Crystal record: NbRu4Ir3 (P3m1)

This crystal was derived from MoRu4Ir3 (P3m1; itself made from Ru by substitution) by replacing Mo by Nb.

The geometry is from PBEsol (GPAW, 550 eV cutoff) under symmetry constraints. Values from the machine-learned potential MACE-MPA-0 and optB88-vdW (VASP) follow a separate relaxation.

Computing times, on virtual CPUs of a shared server
Method | k-points | One run
PBEsol (GPAW) | 16×16×2 | 1.8 min on 8 CPUs
optB88-vdW (VASP) | 16×16×2 | not given
rSCAN (VASP) | 16×16×2 | not given
MACE-MPA-0 | n/a | under 1 s on 1 CPU
One run is the wall time to compute the 8-atom cell from scratch, at fixed geometry with those k-points, plus any analysis of its bands, orbitals and charges, which differs between methods.

The density of states is a broadened average over interpolated bands, and can be 20% or more from the value at the Fermi level itself.

Method | Formation energy (eV/atom) | Volume per atom (Å³) | Bulk modulus (GPa) | Density of states at E_F (states/eV per atom)
PBEsol | 0.002 | 14.05 | n/a | 0.95
MACE-MPA-0 | 0.004 | 14.59 | 328 | n/a
optB88-vdW | −0.007 | 14.62 | n/a | 1.02

It has no band gap in PBEsol, and the states at the Fermi level are mainly Ru d and Ir d.

At 0 K, MACE-MPA-0 finds no imaginary vibration in a supercell of 32 atoms.

data_NbRu4Ir3
_symmetry_space_group_name_H-M 'P3m1'
_symmetry_Int_Tables_number 156
_cell_length_a 2.721
_cell_length_b 2.721
_cell_length_c 17.53
_cell_angle_alpha 90
_cell_angle_beta 90
_cell_angle_gamma 120
loop_
_atom_site_label
_atom_site_fract_x
_atom_site_fract_y
_atom_site_fract_z
Nb1 0.3333 0.6667 0.6884
Ru1 0 0 0.0664
Ru2 0.3333 0.6667 0.1845
Ru3 0 0 0.5563
Ru4 0 0 0.8198
Ir1 0 0 0.307
Ir2 0.3333 0.6667 0.4347
Ir3 0.3333 0.6667 0.9429